NaBiHf2O6 (C2/m)

This crystal was built from NaBiTi2O6 (C2/c) by relaxing it anew from a structure of space group C2/m, then replacing Ti by Hf.

Our DFT code relaxed the cell in HSE06, with our DFT code's soft PAW datasets, plane waves to 420 eV, Gaussian smearing of 0.02 eV. A copy was also relaxed with r2SCAN (our DFT code) and the machine-learned potential MACE-MPA-0.

Computing times, on virtual CPUs of a shared AMD EPYC server
Method | k-points | One run
HSE06 (our DFT code) | 5×5×5 | 56 s on 4 CPUs
r2SCAN (our DFT code) | 5×5×5 | 64 s on 1 CPU
mBJ (VASP) | 5×5×5 | not given
TASK (VASP) | 5×5×5 | not given
ωB97X (VASP) | 3×3×3 | not given
MACE-MPA-0 | n/a | under 1 s on 1 CPU
One run is the wall time to compute the 10-atom cell from scratch, at fixed geometry with those k-points, plus any analysis of its bands, orbitals and charges, which differs between methods.

Spin-orbit coupling is left out of the properties listed below, though the crystal holds Bi.

The crystal is monoclinic (C2/m). Its primitive cell in POSCAR format:
NaBiHf2O6
1.0
5.6024 -2.8555 -0.0039
5.6024 2.8555 -0.0039
-2.1848 0 5.2365
O Na Hf Bi
6 1 2 1
Direct
0.329 0.329 0.6212
0.671 0.671 0.3788
0.8752 0.3771 0.851
0.1248 0.6229 0.149
0.6229 0.1248 0.149
0.3771 0.8752 0.851
0 0 0
0.2677 0.2677 0.8863
0.7323 0.7323 0.1137
0.5 0.5 0.5

Property | Method and value
Band gap (eV) | HSE06 gives 4.32, r2SCAN gives 3.61
Formation energy (eV/atom) | HSE06 gives −2.548, r2SCAN gives −2.690, MACE-MPA-0 gives −2.724
Volume per atom (Å³) | HSE06 gives 16.75, r2SCAN gives 16.49, MACE-MPA-0 gives 17.61
Bulk modulus (GPa) | MACE-MPA-0 gives 65

In HSE06 the gap is indirect. ωB97X typically makes a semiconductor's gap 4.2 eV too wide. The hybrid ωB97X in the program VASP disagrees on the band gap, giving 8.79 eV.

At 0 K, PBEsol in our DFT code finds a vibration that is very soft or unstable.